Relaxed structures: Ba8Pd3Cu

In Ba8Pd3Cu, one Pd atom in 6 was replaced by Ni or In. All runs used one cell of 24 atoms, in which the atoms and the lattice relaxed.

Ba8Pd3Cu (R-3m), relaxed in r2SCAN+rVV10:
{"group": "R-3m", "cell": {"a": 9.187, "c": 22.29}, "sites": [["Ba", "6c", 0, 0, 0.2444], ["Ba", "18h", 0.0059, 0.503, 0.7561], ["Cu", "3b", 0, 0, 0.5], ["Pd", "9d", 0, 0.5, 0.5]]}

Ni substituting for Pd in Ba8Pd3Cu (R-3m), 1 in 6, relaxed in r2SCAN:
{"group": "C2/m", "cell": {"a": 16.002, "b": 9.238, "c": 16.062, "beta": 109.44}, "sites": [["Ba", "4i", 0.1263, 0, 0.8868], ["Ba", "4i", 0.1282, 0.5, 0.385], ["Ba", "4i", 0.1315, 0, 0.3859], ["Ba", "4i", 0.1319, 0.5, 0.8866], ["Ba", "8j", 0.1207, 0.2408, 0.1122], ["Ba", "8j", 0.1232, 0.2546, 0.6145], ["Cu", "2b", 0, 0.5, 0], ["Cu", "2c", 0, 0, 0.5], ["Ni", "2a", 0, 0, 0], ["Pd", "2d", 0, 0.5, 0.5], ["Pd", "4e", 0.25, 0.25, 0], ["Pd", "4f", 0.25, 0.25, 0.5]]}

Ni substituting for Pd in Ba8Pd3Cu (R-3m), 1 in 6, relaxed in PBEsol:
{"group": "C2/m", "cell": {"a": 15.662, "b": 9.05, "c": 15.382, "beta": 109.87}, "sites": [["Ba", "4i", 0.1252, 0, 0.8844], ["Ba", "4i", 0.1274, 0.5, 0.3822], ["Ba", "4i", 0.1305, 0, 0.3837], ["Ba", "4i", 0.1308, 0.5, 0.8842], ["Ba", "8j", 0.1209, 0.2409, 0.1143], ["Ba", "8j", 0.1237, 0.2541, 0.617], ["Cu", "2b", 0, 0.5, 0], ["Cu", "2c", 0, 0, 0.5], ["Ni", "2a", 0, 0, 0], ["Pd", "2d", 0, 0.5, 0.5], ["Pd", "4e", 0.25, 0.25, 0], ["Pd", "4f", 0.25, 0.25, 0.5]]}

Ni substituting for Pd in Ba8Pd3Cu (R-3m), 1 in 6, relaxed in r2SCAN+rVV10:
{"group": "C2/m", "cell": {"a": 15.865, "b": 9.16, "c": 15.736, "beta": 109.67}, "sites": [["Ba", "4i", 0.1256, 0, 0.8847], ["Ba", "4i", 0.1275, 0.5, 0.3827], ["Ba", "4i", 0.1307, 0, 0.3839], ["Ba", "4i", 0.1311, 0.5, 0.8844], ["Ba", "8j", 0.1212, 0.2409, 0.1142], ["Ba", "8j", 0.1238, 0.2545, 0.6167], ["Cu", "2b", 0, 0.5, 0], ["Cu", "2c", 0, 0, 0.5], ["Ni", "2a", 0, 0, 0], ["Pd", "2d", 0, 0.5, 0.5], ["Pd", "4e", 0.25, 0.25, 0], ["Pd", "4f", 0.25, 0.25, 0.5]]}

In substituting for Pd in Ba8Pd3Cu (R-3m), 1 in 6, relaxed in r2SCAN:
{"group": "C2/m", "cell": {"a": 16.487, "b": 9.35, "c": 16.159, "beta": 109.95}, "sites": [["Ba", "4i", 0.1288, 0.5, 0.884], ["Ba", "4i", 0.1299, 0.5, 0.3889], ["Ba", "4i", 0.1321, 0, 0.3856], ["Ba", "4i", 0.1369, 0, 0.8847], ["Ba", "8j", 0.1224, 0.2539, 0.6101], ["Ba", "8j", 0.1334, 0.2584, 0.1193], ["Cu", "2b", 0, 0.5, 0], ["Cu", "2c", 0, 0, 0.5], ["In", "2a", 0, 0, 0], ["Pd", "2d", 0, 0.5, 0.5], ["Pd", "4e", 0.25, 0.25, 0], ["Pd", "4f", 0.25, 0.25, 0.5]]}

In substituting for Pd in Ba8Pd3Cu (R-3m), 1 in 6, relaxed in PBEsol:
{"group": "C2/m", "cell": {"a": 16.181, "b": 9.164, "c": 15.4, "beta": 110.49}, "sites": [["Ba", "4i", 0.1276, 0.5, 0.8812], ["Ba", "4i", 0.1289, 0.5, 0.386], ["Ba", "4i", 0.1307, 0, 0.3825], ["Ba", "4i", 0.1369, 0, 0.8812], ["Ba", "8j", 0.1232, 0.2533, 0.6124], ["Ba", "8j", 0.1346, 0.2614, 0.1216], ["Cu", "2b", 0, 0.5, 0], ["Cu", "2c", 0, 0, 0.5], ["In", "2a", 0, 0, 0], ["Pd", "2d", 0, 0.5, 0.5], ["Pd", "4e", 0.25, 0.25, 0], ["Pd", "4f", 0.25, 0.25, 0.5]]}

In substituting for Pd in Ba8Pd3Cu (R-3m), 1 in 6, relaxed in r2SCAN+rVV10:
{"group": "C2/m", "cell": {"a": 16.38, "b": 9.256, "c": 15.814, "beta": 110.28}, "sites": [["Ba", "4i", 0.1272, 0, 0.3823], ["Ba", "4i", 0.1289, 0, 0.8868], ["Ba", "4i", 0.1308, 0.5, 0.8828], ["Ba", "4i", 0.1358, 0.5, 0.382], ["Ba", "8j", 0.1232, 0.2463, 0.1119], ["Ba", "8j", 0.135, 0.2413, 0.6221], ["Cu", "2b", 0, 0.5, 0], ["Cu", "2c", 0, 0, 0.5], ["In", "2d", 0, 0.5, 0.5], ["Pd", "2a", 0, 0, 0], ["Pd", "4e", 0.25, 0.25, 0], ["Pd", "4f", 0.25, 0.25, 0.5]]}
